Relaxed structures: Na3Ca3InP4

In Na3Ca3InP4, one In atom in 4 was replaced by Al, Sn or Tl. All runs used one cell of 44 atoms, in which the atoms and the lattice relaxed.

Al substituting for In in Na3Ca3InP4 (P63mc), 1 in 4, relaxed in r2SCAN:
{"group": "P3m1", "cell": {"a": 9.307, "c": 14.165}, "sites": [["Al", "1b", "1/3", "2/3", 0.1443], ["Ca", "3d", 0.0567, 0.5283, 0.3324], ["Ca", "3d", 0.057, 0.5285, 0.8352], ["Ca", "3d", 0.525, 0.05, 0.0833], ["Ca", "3d", 0.5278, 0.0556, 0.5829], ["In", "1b", "1/3", "2/3", 0.6441], ["In", "1c", "2/3", "1/3", 0.3917], ["In", "1c", "2/3", "1/3", 0.8942], ["Na", "3d", 0.1358, 0.2717, 0.5032], ["Na", "3d", 0.1372, 0.2743, 0.0009], ["Na", "3d", 0.2712, 0.1356, 0.2474], ["Na", "3d", 0.2735, 0.1367, 0.7527], ["P", "1b", "1/3", "2/3", 0.4627], ["P", "1b", "1/3", "2/3", 0.972], ["P", "1c", "2/3", "1/3", 0.2106], ["P", "1c", "2/3", "1/3", 0.7119], ["P", "3d", 0.186, 0.3719, 0.7038], ["P", "3d", 0.1937, 0.3873, 0.1978], ["P", "3d", 0.3707, 0.1853, 0.4505], ["P", "3d", 0.371, 0.1855, 0.9525]]}

Al substituting for In in Na3Ca3InP4 (P63mc), 1 in 4, relaxed in PBEsol:
{"group": "P3m1", "cell": {"a": 9.266, "c": 14.005}, "sites": [["Al", "1b", "1/3", "2/3", 0.145], ["Ca", "3d", 0.0561, 0.5281, 0.3325], ["Ca", "3d", 0.0569, 0.5284, 0.8352], ["Ca", "3d", 0.5248, 0.0496, 0.0833], ["Ca", "3d", 0.5277, 0.0554, 0.583], ["In", "1b", "1/3", "2/3", 0.6445], ["In", "1c", "2/3", "1/3", 0.3923], ["In", "1c", "2/3", "1/3", 0.8948], ["Na", "3d", 0.1363, 0.2726, 0.5021], ["Na", "3d", 0.1375, 0.275, 0.9996], ["Na", "3d", 0.2714, 0.1357, 0.2464], ["Na", "3d", 0.2745, 0.1373, 0.7516], ["P", "1b", "1/3", "2/3", 0.4619], ["P", "1b", "1/3", "2/3", 0.9713], ["P", "1c", "2/3", "1/3", 0.2099], ["P", "1c", "2/3", "1/3", 0.7114], ["P", "3d", 0.186, 0.372, 0.705], ["P", "3d", 0.1934, 0.3868, 0.1988], ["P", "3d", 0.3708, 0.1854, 0.4517], ["P", "3d", 0.3712, 0.1856, 0.9537]]}

Sn substituting for In in Na3Ca3InP4 (P63mc), 1 in 4, relaxed in r2SCAN:
{"group": "P3m1", "cell": {"a": 9.374, "c": 14.175}, "sites": [["Ca", "3d", 0.0532, 0.5266, 0.3353], ["Ca", "3d", 0.0548, 0.5274, 0.8326], ["Ca", "3d", 0.5276, 0.0551, 0.5834], ["Ca", "3d", 0.5294, 0.0587, 0.082], ["In", "1b", "1/3", "2/3", 0.6443], ["In", "1c", "2/3", "1/3", 0.3941], ["In", "1c", "2/3", "1/3", 0.8924], ["Na", "3d", 0.1343, 0.2686, 0.5033], ["Na", "3d", 0.1344, 0.2687, 0.9997], ["Na", "3d", 0.2707, 0.1354, 0.7516], ["Na", "3d", 0.2709, 0.1354, 0.2516], ["P", "1b", "1/3", "2/3", 0.4616], ["P", "1b", "1/3", "2/3", 0.961], ["P", "1c", "2/3", "1/3", 0.2118], ["P", "1c", "2/3", "1/3", 0.711], ["P", "3d", 0.186, 0.3721, 0.7026], ["P", "3d", 0.1871, 0.3741, 0.2011], ["P", "3d", 0.3717, 0.1859, 0.4514], ["P", "3d", 0.3725, 0.1863, 0.9525], ["Sn", "1b", "1/3", "2/3", 0.1422]]}

Sn substituting for In in Na3Ca3InP4 (P63mc), 1 in 4, relaxed in PBEsol:
{"group": "P3m1", "cell": {"a": 9.333, "c": 13.999}, "sites": [["Ca", "3d", 0.0526, 0.5263, 0.3353], ["Ca", "3d", 0.0537, 0.5269, 0.8327], ["Ca", "3d", 0.5273, 0.0545, 0.5834], ["Ca", "3d", 0.5292, 0.0585, 0.0821], ["In", "1b", "1/3", "2/3", 0.6449], ["In", "1c", "2/3", "1/3", 0.395], ["In", "1c", "2/3", "1/3", 0.893], ["Na", "3d", 0.1347, 0.2695, 0.5023], ["Na", "3d", 0.1349, 0.2698, 0.9981], ["Na", "3d", 0.2716, 0.1358, 0.7501], ["Na", "3d", 0.2717, 0.1359, 0.2503], ["P", "1b", "1/3", "2/3", 0.4609], ["P", "1b", "1/3", "2/3", 0.9604], ["P", "1c", "2/3", "1/3", 0.2114], ["P", "1c", "2/3", "1/3", 0.7102], ["P", "3d", 0.1862, 0.3724, 0.7042], ["P", "3d", 0.187, 0.3741, 0.2022], ["P", "3d", 0.3717, 0.1859, 0.4526], ["P", "3d", 0.3727, 0.1863, 0.9537], ["Sn", "1b", "1/3", "2/3", 0.1429]]}

Tl substituting for In in Na3Ca3InP4 (P63mc), 1 in 4, relaxed in r2SCAN:
{"group": "P3m1", "cell": {"a": 9.366, "c": 14.221}, "sites": [["Ca", "3d", 0.055, 0.5275, 0.8322], ["Ca", "3d", 0.0564, 0.5282, 0.3332], ["Ca", "3d", 0.5279, 0.0557, 0.0831], ["Ca", "3d", 0.5281, 0.0562, 0.583], ["In", "1b", "1/3", "2/3", 0.6428], ["In", "1c", "2/3", "1/3", 0.3929], ["In", "1c", "2/3", "1/3", 0.8932], ["Na", "3d", 0.1359, 0.2719, 0.0017], ["Na", "3d", 0.1364, 0.2729, 0.5011], ["Na", "3d", 0.2724, 0.1362, 0.7515], ["Na", "3d", 0.2753, 0.1376, 0.2526], ["P", "1b", "1/3", "2/3", 0.4614], ["P", "1b", "1/3", "2/3", 0.9579], ["P", "1c", "2/3", "1/3", 0.2115], ["P", "1c", "2/3", "1/3", 0.7118], ["P", "3d", 0.184, 0.368, 0.2037], ["P", "3d", 0.1862, 0.3724, 0.7016], ["P", "3d", 0.3727, 0.1863, 0.9523], ["P", "3d", 0.3729, 0.1864, 0.4525], ["Tl", "1b", "1/3", "2/3", 0.1423]]}

Tl substituting for In in Na3Ca3InP4 (P63mc), 1 in 4, relaxed in PBEsol:
{"group": "P3m1", "cell": {"a": 9.324, "c": 14.054}, "sites": [["Ca", "3d", 0.0546, 0.5273, 0.8323], ["Ca", "3d", 0.056, 0.528, 0.3332], ["Ca", "3d", 0.5278, 0.0556, 0.0831], ["Ca", "3d", 0.5279, 0.0558, 0.583], ["In", "1b", "1/3", "2/3", 0.6435], ["In", "1c", "2/3", "1/3", 0.3936], ["In", "1c", "2/3", "1/3", 0.8937], ["Na", "3d", 0.1365, 0.273, 0.0005], ["Na", "3d", 0.137, 0.2739, 0.4999], ["Na", "3d", 0.2734, 0.1367, 0.7502], ["Na", "3d", 0.2762, 0.1381, 0.2513], ["P", "1b", "1/3", "2/3", 0.4609], ["P", "1b", "1/3", "2/3", 0.9573], ["P", "1c", "2/3", "1/3", 0.2109], ["P", "1c", "2/3", "1/3", 0.7111], ["P", "3d", 0.1842, 0.3684, 0.2049], ["P", "3d", 0.1862, 0.3725, 0.7029], ["P", "3d", 0.3728, 0.1864, 0.9535], ["P", "3d", 0.373, 0.1865, 0.4538], ["Tl", "1b", "1/3", "2/3", 0.1427]]}
